Magnetic moments of Ca2CrGaO5 (Ima2)

The starting structure is that of Ca2MnGaO5 (Cc), with Mn replaced by Cr.

Method
VASP relaxed the atoms and the lattice in PBE+U, with PBE PAW potentials (O, Ca_pv, Cr_pv, Ga_d), a 520 eV cutoff, Gaussian smearing of 0.05 eV, U = 3.7 eV on Cr d and 4×4×4 k-points along the computed cell's own vectors. r2SCAN was run once at that geometry, with no U, from the same starting spins. Its potential for Cr has the 3p shell in the core. The spins are collinear and spin–orbit coupling is left out, so no moment has an orbital part. An atom's moment is the part within a sphere round it, so the atoms' moments needn't add up to the cell's. In a test, such moments on V to Ni lay typically 0.2 to 0.4 μB from measured ordered moments. In a test, a search of spin orders like the one below ended with antiparallel spins for three in four known antiferromagnets, and with parallel ones for seven in eight ferromagnets.

Computing times, on virtual CPUs of a shared Intel Xeon server
Method | k-points | Work | Runs | Total CPU time
PBE+U (VASP) | 4×4×4 | 1 cell of 18 atoms, relaxed | 6 | 83 min
r2SCAN (VASP) | 4×4×4 | 1 cell of 18 atoms, fixed geometry | 1 | 40 min
A total includes any relaxation, mostly from another method's geometry, and further runs for band edges, spin states, other properties or references, whose cells and meshes can differ.

The PBE+U formation energy is against the pure elements, each relaxed by the same method but with no U on Cr. It includes the fitted corrections of Wang et al. (2021) that the Materials Project uses: −0.687 eV for each O and −1.999 eV for each Cr. In a test on known compounds, such values lay typically 0.05 eV per atom from measured enthalpies, and over 0.18 in one case of ten. It doesn't show whether the crystal is stable against other compounds.

Results
Property | Method and value
Net spin moment of the 18-atom cell | PBE+U gives 0.00 μB, r2SCAN gives 0.00 μB
Formation energy | PBE+U gives −2.815 eV/atom
Volume | PBE+U gives 12.54 Å³ per atom

In PBE+U the state given has antiparallel spins that cancel, and a gap at the computed k-points. Its spins started with sizes of 4 μB on Cr. The crystal was first relaxed from a start with parallel spins, and one other pattern of signs was then tried at that geometry. That lay 57 meV per atom of Cr below the first state, so it was relaxed in its turn and is the one given. The first had parallel spins, with a net moment of 6.00 μB for this cell. An order that wasn't tried may lie lower. The relaxation kept the symmetry of the atoms and their starting spins. Any distortions of under 0.02 Å were then averaged out. The crystal started in the space group Cc and ended in Ima2. That change may belong to this one state at 0 K, and need not be seen in a sample.

Structure
The crystal is orthorhombic (Ima2). Its 18-atom cell in JSON:
{"lattice_angstrom": [[7.7473, -2.8521, -0.1131], [7.7473, 2.8521, -0.1131], [-1.845, 0.0, 5.1327]], "species": ["O", "O", "O", "O", "O", "O", "O", "O", "O", "O", "Ca", "Ca", "Ca", "Ca", "Cr", "Cr", "Ga", "Ga"], "fractional": [[0.1247, 0.8753, 0.3693], [0.8753, 0.1247, 0.8693], [0.2166, 0.5658, 0.6889], [0.7835, 0.4342, 0.4066], [0.5658, 0.2166, 0.1889], [0.4342, 0.7835, 0.9066], [0.2382, 0.2297, 0.7485], [0.7618, 0.7704, 0.7806], [0.7704, 0.7618, 0.2806], [0.2297, 0.2382, 0.2485], [0.4232, 0.8633, 0.3954], [0.5768, 0.1368, 0.6089], [0.8633, 0.4232, 0.8954], [0.1368, 0.5768, 0.1089], [0.5, 0.0, 0.0173], [0.0, 0.5, 0.5173], [0.1774, 0.8226, 0.7185], [0.8226, 0.1774, 0.2185]]}

Spin moments in μB, in the same order of atoms:
PBE+U: 0.00 0.00 0.01 0.01 −0.01 −0.01 0.00 0.00 0.00 0.00 0.00 0.00 0.00 0.00 2.88 −2.88 0.00 0.00
r2SCAN: 0.00 0.00 0.01 0.01 −0.01 −0.01 0.00 0.00 0.00 0.00 0.00 0.00 0.00 0.00 2.79 −2.79 0.00 0.00